Relaxed structures: Sn2Si5CGe6

In Sn2Si5CGe6, one Sn atom in 6 (site 1 of 2) was replaced by Al or In. All runs used one cell of 42 atoms, in which the atoms and the lattice relaxed.

Sn2Si5CGe6 (started in P1), relaxed in HSE06:
{"group": "C2", "cell": {"a": 12.257, "b": 5.549, "c": 8.775, "beta": 97.63}, "sites": [["C", "2b", 0, 0.9308, 0.5], ["Ge", "4c", 0.0769, 0.3795, 0.2269], ["Ge", "4c", 0.1421, 0.9108, 0.9416], ["Ge", "4c", 0.2218, 0.3661, 0.6285], ["Si", "2a", 0, 0.1688, 0], ["Si", "4c", 0.124, 0.0996, 0.4395], ["Si", "4c", 0.2145, 0.6403, 0.144], ["Sn", "4c", 0.07, 0.6789, 0.6894]]}

Al substituting for Sn (site 1 of 2) in Sn2Si5CGe6 (P1), 1 in 6, relaxed in r2SCAN:
42
Lattice="-6.1031 8.2981 -0.0077 6.1173 8.3086 0.0082 1.2063 -5.5348 -8.6535" pbc="T T T"
Si 1.219 -4.596 -8.614
Si 1.182 0.904 -8.639
Ge 5.507 2.292 -8.152
Ge -0.611 5.037 -8.158
Ge -0.547 -0.592 -8.032
Si -2.422 0.737 -7.42
Si 3.674 3.578 -7.372
Si -2.483 6.285 -7.409
Ge 1.897 2.105 -6.705
Ge -4.35 4.961 -6.663
Ge 1.888 7.637 -6.695
Sn -0.019 3.736 -5.98
Sn -0.02 9.285 -5.98
Al 0.008 -1.718 -5.874
Ge -1.969 2.034 -5.454
Ge 4.271 4.917 -5.473
Ge -1.949 7.556 -5.45
Si 2.178 0.538 -4.866
Si -3.925 3.34 -4.875
Si 2.223 6.069 -4.863
C 0.583 -0.409 -4.395
C 0.617 5.152 -4.333
C 0.609 10.704 -4.332
Si -0.979 0.537 -3.822
Si -0.976 6.082 -3.808
Si -0.991 11.647 -3.841
Ge 3.167 2.026 -3.238
Ge -2.932 4.784 -3.21
Ge 3.163 7.572 -3.228
Sn 1.238 3.74 -2.68
Sn -4.881 6.506 -2.713
Sn 1.235 9.29 -2.682
Ge -0.663 2.081 -1.958
Ge -0.658 7.625 -1.954
Ge -0.665 13.167 -1.968
Si -2.444 9.072 -1.265
Si -2.421 3.548 -1.211
Si 3.666 6.321 -1.248
Ge 1.815 5.045 -0.497
Ge -4.29 7.792 -0.513
Ge 1.827 10.581 -0.5
Si 0.001 11.998 -0.002

Al substituting for Sn (site 1 of 2) in Sn2Si5CGe6 (P1), 1 in 6, relaxed in PBEsol:
42
Lattice="-6.0878 8.2832 -0.0057 6.1052 8.296 0.0073 1.2045 -5.526 -8.6347" pbc="T T T"
Si 1.219 -4.569 -8.593
Si 1.177 0.918 -8.621
Ge 5.503 2.289 -8.145
Ge -0.601 5.027 -8.149
Ge -0.533 -0.6 -8.013
Si -2.407 0.728 -7.405
Si 3.672 3.569 -7.354
Si -2.476 6.264 -7.391
Ge 1.897 2.103 -6.681
Ge 1.89 7.628 -6.667
Ge -4.344 4.956 -6.628
Sn -0.022 3.733 -5.961
Sn -0.021 9.276 -5.961
Al 0.006 -1.702 -5.844
Ge 4.269 4.912 -5.459
Ge -1.963 2.024 -5.437
Ge -1.941 7.539 -5.435
Si 2.174 0.531 -4.854
Si -3.918 3.325 -4.866
Si 2.217 6.045 -4.854
C 0.587 -0.404 -4.374
C 0.618 5.138 -4.325
C 0.612 10.681 -4.322
Si -0.972 0.53 -3.811
Si -0.968 6.062 -3.8
Si -0.982 11.619 -3.835
Ge 3.163 2.023 -3.238
Ge -2.924 4.77 -3.208
Ge 3.158 7.555 -3.23
Sn 1.239 3.738 -2.68
Sn -4.863 6.501 -2.71
Sn 1.239 9.281 -2.684
Ge -0.665 2.08 -1.962
Ge -0.655 7.614 -1.964
Ge -0.662 13.147 -1.977
Si -2.44 9.051 -1.264
Si -2.418 3.54 -1.207
Si 3.654 6.306 -1.248
Ge 1.804 5.037 -0.487
Ge -4.287 7.777 -0.502
Ge 1.818 10.564 -0.492
Si 0.002 11.997 0

Al substituting for Sn (site 1 of 2) in Sn2Si5CGe6 (P1), 1 in 6, relaxed in HSE06:
42
Lattice="-6.1061 8.2963 -0.0072 6.1172 8.3044 0.0068 1.209 -5.5326 -8.6647" pbc="T T T"
Si 1.184 0.907 -8.654
Si 1.223 -4.592 -8.631
Ge 5.513 2.289 -8.16
Ge -0.609 5.036 -8.166
Ge -0.54 -0.593 -8.039
Si -2.421 0.738 -7.427
Si 3.675 3.574 -7.378
Si -2.487 6.284 -7.416
Ge 1.892 2.107 -6.711
Ge -4.353 4.955 -6.668
Ge 1.886 7.634 -6.698
Sn -0.023 3.741 -5.979
Sn -0.02 9.287 -5.98
Al 0.008 -1.707 -5.87
Ge -1.968 2.031 -5.459
Ge 4.27 4.917 -5.475
Ge -1.952 7.56 -5.457
Si 2.173 0.536 -4.87
Si -3.932 3.333 -4.881
Si 2.213 6.059 -4.867
C 0.588 -0.408 -4.391
C 0.613 5.146 -4.34
C 0.608 10.693 -4.338
Si -0.975 0.534 -3.831
Si -0.975 6.075 -3.816
Si -0.987 11.635 -3.848
Ge 3.168 2.029 -3.245
Ge -2.936 4.783 -3.216
Ge 3.164 7.566 -3.235
Sn 1.237 3.744 -2.693
Sn -4.881 6.513 -2.727
Sn 1.239 9.292 -2.695
Ge -0.662 2.08 -1.965
Ge -0.654 7.625 -1.966
Ge -0.659 13.163 -1.977
Si 3.669 6.315 -1.252
Si -2.445 9.067 -1.267
Si -2.421 3.549 -1.215
Ge 1.813 5.043 -0.503
Ge -4.294 7.787 -0.517
Ge 1.825 10.575 -0.503
Si 0 11.994 -0.002

In substituting for Sn (site 1 of 2) in Sn2Si5CGe6 (P1), 1 in 6, relaxed in r2SCAN:
42
Lattice="-6.1129 8.326 -0.0016 6.1376 8.3443 0.0138 1.2062 -5.5614 -8.6872" pbc="T T T"
Si 1.216 -4.639 -8.674
Ge -0.591 -0.525 -8.169
Ge 5.521 2.289 -8.176
Ge -0.592 5.06 -8.18
Si -2.444 0.748 -7.427
Si 3.661 3.556 -7.416
Si -2.467 6.31 -7.433
Ge 1.881 2.097 -6.728
Ge -4.27 4.896 -6.727
Ge 1.898 7.655 -6.712
In -0.036 -1.777 -5.951
Sn -0.019 3.756 -5.993
Sn -0.013 9.311 -5.993
Ge -1.955 2.032 -5.453
Ge 4.187 4.836 -5.466
Ge -1.955 7.585 -5.458
Si 2.2 0.566 -4.852
Si -3.923 3.331 -4.895
Si 2.214 6.09 -4.865
C 0.627 -0.33 -4.3
C 0.61 5.176 -4.336
C 0.624 10.743 -4.347
Si -0.968 0.557 -3.801
Si -0.984 6.106 -3.812
Si -0.975 11.676 -3.824
Ge 3.197 2.039 -3.221
Ge -2.947 4.803 -3.242
Ge 3.191 7.595 -3.233
Sn 1.246 3.754 -2.686
Sn -4.874 6.535 -2.699
Sn 1.256 9.325 -2.695
Ge -0.671 2.114 -1.95
Ge -0.649 7.67 -1.967
Ge -0.645 13.227 -1.966
Si -2.449 3.564 -1.242
Si 3.68 6.343 -1.247
Si -2.442 9.103 -1.241
Ge 1.824 5.063 -0.499
Ge -4.29 7.814 -0.5
Ge 1.836 10.618 -0.5
Si -0.011 6.476 -0.002
Si 0.018 12.047 0.001

In substituting for Sn (site 1 of 2) in Sn2Si5CGe6 (P1), 1 in 6, relaxed in PBEsol:
42
Lattice="-6.1021 8.3071 0.0017 6.1304 8.328 0.0101 1.2082 -5.5492 -8.6668" pbc="T T T"
Si 1.218 -4.611 -8.653
Ge -0.579 -0.529 -8.151
Ge 5.523 2.288 -8.169
Ge -0.579 5.049 -8.17
Si -2.431 0.74 -7.408
Si 3.662 3.542 -7.398
Si -2.456 6.286 -7.412
Ge 1.883 2.094 -6.701
Ge -4.265 4.894 -6.69
Ge 1.902 7.644 -6.683
Sn -0.019 3.753 -5.971
Sn -0.013 9.297 -5.973
In -0.034 -1.76 -5.925
Ge 4.19 4.832 -5.454
Ge -1.947 2.024 -5.433
Ge -1.947 7.566 -5.44
Si -3.917 3.314 -4.884
Si 2.211 6.066 -4.854
Si 2.198 0.557 -4.841
C 0.63 -0.334 -4.286
C 0.613 5.16 -4.326
C 0.629 10.717 -4.339
Si -0.961 0.548 -3.791
Si -0.974 6.083 -3.803
Si -0.961 11.645 -3.818
Ge 3.198 2.036 -3.223
Ge -2.939 4.789 -3.24
Ge 3.19 7.578 -3.236
Sn 1.25 3.751 -2.687
Sn -4.857 6.525 -2.694
Sn 1.261 9.311 -2.698
Ge -0.672 2.114 -1.956
Ge -0.646 7.656 -1.976
Ge -0.641 13.204 -1.976
Si -2.45 3.551 -1.239
Si 3.672 6.324 -1.248
Si -2.44 9.076 -1.239
Ge 1.816 5.052 -0.491
Ge -4.29 7.798 -0.486
Ge 1.828 10.595 -0.493
Si -0.013 6.476 -0.002
Si 0.019 12.038 0.002

In substituting for Sn (site 1 of 2) in Sn2Si5CGe6 (P1), 1 in 6, relaxed in HSE06:
42
Lattice="-6.117 8.3229 -0.0012 6.141 8.3407 0.0184 1.2043 -5.5618 -8.6976" pbc="T T T"
Si 1.215 -4.637 -8.688
Ge -0.59 -0.531 -8.182
Ge 5.525 2.287 -8.179
Ge -0.591 5.055 -8.184
Si -2.447 0.744 -7.431
Si 3.66 3.55 -7.417
Si -2.469 6.304 -7.437
Ge 1.877 2.095 -6.729
Ge -4.276 4.892 -6.733
Ge 1.892 7.649 -6.71
Sn -0.022 3.757 -5.989
Sn -0.015 9.312 -5.99
In -0.036 -1.767 -5.946
Ge -1.958 2.029 -5.458
Ge 4.188 4.841 -5.47
Ge -1.958 7.585 -5.462
Si 2.195 0.562 -4.852
Si -3.935 3.323 -4.899
Si 2.204 6.079 -4.865
C 0.626 -0.337 -4.3
C 0.604 5.163 -4.337
C 0.619 10.728 -4.349
Si -0.968 0.553 -3.807
Si -0.985 6.096 -3.818
Si -0.973 11.666 -3.827
Ge 3.195 2.044 -3.223
Ge -2.956 4.801 -3.246
Ge 3.189 7.591 -3.234
Sn 1.243 3.759 -2.693
Sn -4.878 6.542 -2.707
Sn 1.256 9.324 -2.702
Ge -0.669 2.112 -1.959
Ge -0.648 7.665 -1.976
Ge -0.642 13.222 -1.971
Si -2.451 3.56 -1.247
Si 3.684 6.338 -1.246
Si -2.44 9.098 -1.242
Ge 1.825 5.062 -0.5
Ge -4.292 7.811 -0.5
Ge 1.836 10.61 -0.5
Si -0.01 6.474 0.001
Si 0.02 12.042 0.003
